Relaxed structures: MgCd2Zn3O6

In MgCd2Zn3O6, every Zn atom was replaced by Co, Cu or Sn. Each began in the structure of MgCd2Zn3O6, and the atoms and the lattice relaxed within its symmetry.

MgCd2Sn3O6 (P3m1), held on the lattice of MgCd2Zn3O6, relaxed in PBE (VASP):
{"group": "P3m1", "cell": {"a": 3.389, "c": 16.678}, "sites": [["Cd", "1b", "1/3", "2/3", 0.3372], ["Cd", "1b", "1/3", "2/3", 0.9852], ["Mg", "1b", "1/3", "2/3", 0.6618], ["O", "1b", "1/3", "2/3", 0.1095], ["O", "1b", "1/3", "2/3", 0.4609], ["O", "1b", "1/3", "2/3", 0.7893], ["O", "1c", "2/3", "1/3", 0.2913], ["O", "1c", "2/3", "1/3", 0.6861], ["O", "1c", "2/3", "1/3", 0.9336], ["Sn", "1c", "2/3", "1/3", 0.1666], ["Sn", "1c", "2/3", "1/3", 0.5257], ["Sn", "1c", "2/3", "1/3", 0.8134]]}
